U2MoWN8 (I4/mmm)

This crystal was derived from UN2 (Fm-3m) by replacing 50% of the U by W in an ordered pattern, then replacing 50% of the W by Mo in an ordered pattern.

How was it computed?
The geometry is from r2SCAN (our DFT code, 500 eV cutoff) under symmetry constraints. Values from the hybrid HSE06 (our DFT code) and PBEsol (our DFT code) follow a separate relaxation.

Computing times, on virtual CPUs of a shared Intel Xeon server
Method | k-points | One run
r2SCAN (our DFT code) | 7×7×7 | 2.5 min on 1 CPU
r2SCAN (VASP) | 7×7×7 | not given
PBEsol (our DFT code) | 7×7×7 | 1.7 min on 1 CPU
r2SCAN+SOC (our DFT code) | 7×7×7 | 2.6 min on 4 CPUs
OFR2 (VASP) | 7×7×7 | not given
HSE06 (our DFT code) | 7×7×7 | 3.4 min on 16 CPUs
HSEsol (our DFT code) | 7×7×7 | 3.5 min on 16 CPUs
One run is the wall time to compute the 12-atom cell from scratch, at fixed geometry with those k-points, plus any analysis of its bands, orbitals and charges, which differs between methods.

A machine-learned potential finds that this structure, once disturbed, distorts and gains at least 146 meV per atom. Spin-orbit coupling is strong in a 5f shell, and a method leaves it out unless its name or settings say otherwise. Spin-orbit coupling splits 5f bands by about 1 eV, so the gaps, masses and densities of states of a method without it are rough. HSE06 tends to make a metal's bands too wide and its moments too large, so a GGA is often nearer to measurement. The density of states is a broadened average over interpolated bands, and can be 20% or more from the value at the Fermi level itself.

What does the calculation predict?
Method | Formation energy (eV/atom) | Volume per atom (Å³) | Density of states within 0.4 eV of E_F (states/eV per atom)
r2SCAN | −0.520 | 10.92 | 0.44
HSE06 | −0.360 | 10.68 | 0.23
PBEsol | −0.500 | 10.72 | 0.52

It has no band gap in r2SCAN, and the states at the Fermi level are mainly Mo d and N p. It has none in HSE06 or HSEsol either. In VASP, r2SCAN gives a formation energy of −0.593 eV/atom. OFR2 in the program VASP disagrees on the formation energy, giving −0.662 eV/atom.

What is known of its stability?
At 0 K, r2SCAN finds it unstable, with imaginary vibration at the zone centre (down to 474i cm⁻¹).

Where are the atoms?
data_U2MoWN8
_symmetry_space_group_name_H-M 'I4/mmm'
_symmetry_Int_Tables_number 139
_cell_length_a 5.089
_cell_length_b 5.089
_cell_length_c 10.122
_cell_angle_alpha 90
_cell_angle_beta 90
_cell_angle_gamma 90
loop_
_atom_site_label
_atom_site_fract_x
_atom_site_fract_y
_atom_site_fract_z
N1 0.2516 0.2516 0.1189
Mo1 0 0 0
W1 0 0 0.5
U1 0 0.5 0.25